Relaxed structures: PbZn4Se5

In PbZn4Se5 at 3 GPa, every Zn atom was replaced by Mg, Cd or Hg. Each began in the structure of PbZn4Se5, and the atoms and the lattice relaxed at 3 GPa within its symmetry.

PbMg4Se5 (I4/mmm), at 3 GPa, relaxed in PBE (VASP):
{"group": "I4/mmm", "cell": {"a": 3.996, "c": 27.595}, "sites": [["Mg", "4e", 0, 0, 0.2031], ["Mg", "4e", 0, 0, 0.3961], ["Pb", "2a", 0, 0, 0], ["Se", "2b", 0, 0, 0.5], ["Se", "4e", 0, 0, 0.1072], ["Se", "4e", 0, 0, 0.2989]]}

PbCd4Se5 (I4/mmm), at 3 GPa, relaxed in PBE (VASP):
{"group": "I4/mmm", "cell": {"a": 4.087, "c": 28.52}, "sites": [["Cd", "4e", 0, 0, 0.2018], ["Cd", "4e", 0, 0, 0.3976], ["Pb", "2a", 0, 0, 0], ["Se", "2b", 0, 0, 0.5], ["Se", "4e", 0, 0, 0.1044], ["Se", "4e", 0, 0, 0.2994]]}

PbHg4Se5 (I4/mmm), at 3 GPa, relaxed in PBE (VASP):
{"group": "I4/mmm", "cell": {"a": 4.113, "c": 28.761}, "sites": [["Hg", "4e", 0, 0, 0.2016], ["Hg", "4e", 0, 0, 0.398], ["Pb", "2a", 0, 0, 0], ["Se", "2b", 0, 0, 0.5], ["Se", "4e", 0, 0, 0.1032], ["Se", "4e", 0, 0, 0.299]]}
